Relaxed structures: MgCdSnGeO6

Biaxial strain was applied to MgCdSnGeO6 in the (0001) plane. Positive strain is tensile. Indices refer to the conventional cell of the ordered crystal (R3). The atoms and the rest of the lattice relaxed, so that the only stress is the imposed one.

MgCdSnGeO6 (R3), relaxed in r2SCAN (VASP):
{"group": "R3", "cell": {"a": 5.247, "c": 13.794}, "sites": [["Cd", "3a", 0, 0, 0.7313], ["Ge", "3a", 0, 0, 0.5037], ["Mg", "3a", 0, 0, 0.2062], ["O", "9b", 0.0065, 0.4084, 0.7666], ["O", "9b", 0.0225, 0.7154, 0.589], ["Sn", "3a", 0, 0, 0.9948]]}

MgCdSnGeO6 (R3), relaxed in vdW-DF-cx (SIESTA):
{"group": "R3", "cell": {"a": 5.327, "c": 13.87}, "sites": [["Cd", "3a", 0, 0, 0.7286], ["Ge", "3a", 0, 0, 0.501], ["Mg", "3a", 0, 0, 0.2069], ["O", "9b", 0.0107, 0.4043, 0.7672], ["O", "9b", 0.015, 0.7146, 0.591], ["Sn", "3a", 0, 0, 0.9917]]}

MgCdSnGeO6 (R3), -3% biaxial strain in the (0001) plane, relaxed in r2SCAN (VASP):
{"group": "R3", "cell": {"a": 5.09, "c": 14.145}, "sites": [["Cd", "3a", 0, 0, 0.2714], ["Ge", "3a", 0, 0, 0.4945], ["Mg", "3a", 0, 0, 0.7972], ["O", "9b", 0.044, 0.6847, 0.0773], ["O", "9b", 0.0771, 0.3397, 0.566], ["Sn", "3a", 0, 0, 0.0041]]}

MgCdSnGeO6 (R3), -3% biaxial strain in the (0001) plane, relaxed in PBEsol (GPAW):
{"group": "R3", "cell": {"a": 5.096, "c": 14.138}, "sites": [["Cd", "3a", 0, 0, 0.2723], ["Ge", "3a", 0, 0, 0.4948], ["Mg", "3a", 0, 0, 0.7967], ["O", "9b", 0.0441, 0.684, 0.0767], ["O", "9b", 0.0739, 0.3413, 0.5663], ["Sn", "3a", 0, 0, 0.0044]]}

MgCdSnGeO6 (R3), -3% biaxial strain in the (0001) plane, relaxed in vdW-DF-cx (SIESTA):
{"group": "R3", "cell": {"a": 5.167, "c": 14.24}, "sites": [["Cd", "3a", 0, 0, 0.7265], ["Ge", "3a", 0, 0, 0.503], ["Mg", "3a", 0, 0, 0.2032], ["O", "9b", 0.0102, 0.4069, 0.7678], ["O", "9b", 0.0104, 0.7104, 0.5912], ["Sn", "3a", 0, 0, 0.993]]}

MgCdSnGeO6 (R3), -1.5% biaxial strain in the (0001) plane, relaxed in r2SCAN (VASP):
{"group": "R3", "cell": {"a": 5.168, "c": 13.965}, "sites": [["Cd", "3a", 0, 0, 0.73], ["Ge", "3a", 0, 0, 0.5046], ["Mg", "3a", 0, 0, 0.2045], ["O", "9b", 0.0065, 0.4095, 0.767], ["O", "9b", 0.0203, 0.7131, 0.5892], ["Sn", "3a", 0, 0, 0.9953]]}

MgCdSnGeO6 (R3), -1.5% biaxial strain in the (0001) plane, relaxed in PBEsol (GPAW):
{"group": "R3", "cell": {"a": 5.175, "c": 13.948}, "sites": [["Cd", "3a", 0, 0, 0.2708], ["Ge", "3a", 0, 0, 0.4957], ["Mg", "3a", 0, 0, 0.795], ["O", "9b", 0.0466, 0.6861, 0.0769], ["O", "9b", 0.0729, 0.3414, 0.5667], ["Sn", "3a", 0, 0, 0.0051]]}

MgCdSnGeO6 (R3), -1.5% biaxial strain in the (0001) plane, relaxed in vdW-DF-cx (SIESTA):
{"group": "R3", "cell": {"a": 5.247, "c": 14.052}, "sites": [["Cd", "3a", 0, 0, 0.2724], ["Ge", "3a", 0, 0, 0.4981], ["Mg", "3a", 0, 0, 0.795], ["O", "9b", 0.0459, 0.6793, 0.0755], ["O", "9b", 0.0723, 0.3438, 0.5658], ["Sn", "3a", 0, 0, 0.0077]]}

MgCdSnGeO6 (R3), +1.5% biaxial strain in the (0001) plane, relaxed in r2SCAN (VASP):
{"group": "R3", "cell": {"a": 5.326, "c": 13.627}, "sites": [["Cd", "3a", 0, 0, 0.2677], ["Ge", "3a", 0, 0, 0.4971], ["Mg", "3a", 0, 0, 0.7922], ["O", "9b", 0.0509, 0.6913, 0.0777], ["O", "9b", 0.074, 0.3398, 0.5671], ["Sn", "3a", 0, 0, 0.0057]]}

MgCdSnGeO6 (R3), +1.5% biaxial strain in the (0001) plane, relaxed in PBEsol (GPAW):
{"group": "R3", "cell": {"a": 5.332, "c": 13.592}, "sites": [["Cd", "3a", 0, 0, 0.2685], ["Ge", "3a", 0, 0, 0.4974], ["Mg", "3a", 0, 0, 0.7915], ["O", "9b", 0.0509, 0.6902, 0.0771], ["O", "9b", 0.0707, 0.3412, 0.5674], ["Sn", "3a", 0, 0, 0.0063]]}

MgCdSnGeO6 (R3), +1.5% biaxial strain in the (0001) plane, relaxed in vdW-DF-cx (SIESTA):
{"group": "R3", "cell": {"a": 5.407, "c": 13.695}, "sites": [["Cd", "3a", 0, 0, 0.7295], ["Ge", "3a", 0, 0, 0.5002], ["Mg", "3a", 0, 0, 0.2086], ["O", "9b", 0.0106, 0.4031, 0.7669], ["O", "9b", 0.0172, 0.7165, 0.5909], ["Sn", "3a", 0, 0, 0.9912]]}

MgCdSnGeO6 (R3), +3% biaxial strain in the (0001) plane, relaxed in r2SCAN (VASP):
{"group": "R3", "cell": {"a": 5.405, "c": 13.47}, "sites": [["Cd", "3a", 0, 0, 0.2669], ["Ge", "3a", 0, 0, 0.4979], ["Mg", "3a", 0, 0, 0.7905], ["O", "9b", 0.0529, 0.6936, 0.0778], ["O", "9b", 0.073, 0.3396, 0.5674], ["Sn", "3a", 0, 0, 0.0061]]}

MgCdSnGeO6 (R3), +3% biaxial strain in the (0001) plane, relaxed in PBEsol (GPAW):
{"group": "R3", "cell": {"a": 5.411, "c": 13.427}, "sites": [["Cd", "3a", 0, 0, 0.7323], ["Ge", "3a", 0, 0, 0.5019], ["Mg", "3a", 0, 0, 0.2102], ["O", "9b", 0.0076, 0.4029, 0.7656], ["O", "9b", 0.0256, 0.7195, 0.5894], ["Sn", "3a", 0, 0, 0.9932]]}

MgCdSnGeO6 (R3), +3% biaxial strain in the (0001) plane, relaxed in vdW-DF-cx (SIESTA):
{"group": "R3", "cell": {"a": 5.487, "c": 13.529}, "sites": [["Cd", "3a", 0, 0, 0.2698], ["Ge", "3a", 0, 0, 0.5006], ["Mg", "3a", 0, 0, 0.7896], ["O", "9b", 0.0514, 0.6859, 0.0759], ["O", "9b", 0.0683, 0.3436, 0.5667], ["Sn", "3a", 0, 0, 0.0093]]}

MgCdSnGeO6 (R3), +3% biaxial strain in the (0001) plane, other dimensions held, relaxed in r2SCAN (VASP):
{"group": "R3", "cell": {"a": 5.405, "c": 13.791}, "sites": [["Cd", "3a", 0, 0, 0.2691], ["Ge", "3a", 0, 0, 0.4973], ["Mg", "3a", 0, 0, 0.7928], ["O", "9b", 0.0528, 0.6936, 0.0775], ["O", "9b", 0.0737, 0.3401, 0.5665], ["Sn", "3a", 0, 0, 0.0058]]}

MgCdSnGeO6 (R3), +3% biaxial strain in the (0001) plane, other dimensions held, relaxed in PBEsol (GPAW):
{"group": "R3", "cell": {"a": 5.411, "c": 13.766}, "sites": [["Cd", "3a", 0, 0, 0.7299], ["Ge", "3a", 0, 0, 0.5025], ["Mg", "3a", 0, 0, 0.2078], ["O", "9b", 0.0081, 0.4036, 0.7666], ["O", "9b", 0.0258, 0.7194, 0.5897], ["Sn", "3a", 0, 0, 0.9937]]}

MgCdSnGeO6 (R3), +3% biaxial strain in the (0001) plane, other dimensions held, relaxed in vdW-DF-cx (SIESTA):
{"group": "R3", "cell": {"a": 5.487, "c": 13.871}, "sites": [["Cd", "3a", 0, 0, 0.2724], ["Ge", "3a", 0, 0, 0.5002], ["Mg", "3a", 0, 0, 0.7918], ["O", "9b", 0.051, 0.6857, 0.0755], ["O", "9b", 0.0688, 0.3441, 0.5658], ["Sn", "3a", 0, 0, 0.0088]]}
